Au4ZnCd3 (R-3m)

This crystal was built from AuCd (R-3m; itself made from Au by substitution) by replacing 25% of the Cd by Zn in an ordered pattern.

How was it computed?
The geometry is from PBEsol (VASP, 450 eV cutoff) under symmetry constraints. Values from the machine-learned potential PET-MAD-S 1.6 follow a separate relaxation.

Computing times, on virtual CPUs of a shared server
Method | k-points | One run
PBEsol (VASP) | 8×8×8 | 3.7 min on 1 CPU
PET-MAD-S 1.6 | n/a | under 1 s on 1 CPU
One run is the wall time to compute the 8-atom cell from scratch, at fixed geometry with those k-points, plus any analysis of its bands, orbitals and charges, which differs between methods.

A machine-learned potential finds that this structure, once disturbed, distorts and gains at least 48 meV per atom. The density of states is a broadened average over interpolated bands, and can be 20% or more from the value at the Fermi level itself.

What does the calculation predict?
Method | Formation energy (eV/atom) | Volume per atom (Å³) | Density of states within 0.4 eV of E_F (states/eV per atom)
PBEsol | −0.089 | 17.66 | 0.31
PET-MAD-S 1.6 | −0.090 | 18.56 | n/a

It has no band gap in PBEsol.

What is known of its stability?
At 0 K, local-orbital AM05 in the program SIESTA finds no imaginary vibration at the zone centre, though PET-MAD-S 1.6 finds almost no stiffness against one strain.

Where are the atoms?
The crystal is trigonal (R-3m). Its primitive cell in JSON:
{"lattice_angstrom": [[-2.9775, -1.719, 4.6014], [2.9775, -1.719, 4.6014], [0.0, 3.4381, 4.6014]], "species": ["Zn", "Cd", "Cd", "Cd", "Au", "Au", "Au", "Au"], "fractional": [[0.0, 0.0, 0.0], [0.0, 0.5, 0.5], [0.5, 0.0, 0.5], [0.5, 0.5, 0.0], [0.0, 0.0, 0.5], [0.0, 0.5, 0.0], [0.5, 0.0, 0.0], [0.5, 0.5, 0.5]]}